Relaxed structures: Li2CuAsS4

In Li2CuAsS4, every As atom was replaced by P or Bi. Each began in the structure of Li2CuAsS4, and the atoms and the lattice relaxed within its symmetry.

Li2CuAsS4 (I-42m), relaxed in r2SCAN (VASP):
{"group": "I-42m", "cell": {"a": 5.265, "c": 11.073}, "sites": [["As", "2b", 0, 0, 0.5], ["Cu", "2a", 0, 0, 0], ["Li", "4d", 0, 0.5, 0.25], ["S", "8i", 0.2404, 0.2404, 0.6156]]}

Li2CuAsS4 (I-42m), relaxed in PBEsol (VASP):
{"group": "I-42m", "cell": {"a": 5.219, "c": 11.098}, "sites": [["As", "2b", 0, 0, 0.5], ["Cu", "2a", 0, 0, 0], ["Li", "4d", 0, 0.5, 0.25], ["S", "8i", 0.2438, 0.2438, 0.6159]]}

Li2CuPS4 (I-42m), relaxed in PBEsol (VASP):
{"group": "I-42m", "cell": {"a": 5.119, "c": 10.956}, "sites": [["Cu", "2a", 0, 0, 0], ["Li", "4d", 0, 0.5, 0.25], ["P", "2b", 0, 0, 0.5], ["S", "8i", 0.2305, 0.2305, 0.6111]]}

Li2CuBiS4 (I-42m), relaxed in PBEsol (VASP):
{"group": "I-42m", "cell": {"a": 5.469, "c": 11.225}, "sites": [["Bi", "2b", 0, 0, 0.5], ["Cu", "2a", 0, 0, 0], ["Li", "4d", 0, 0.5, 0.25], ["S", "8i", 0.2289, 0.2289, 0.1257]]}
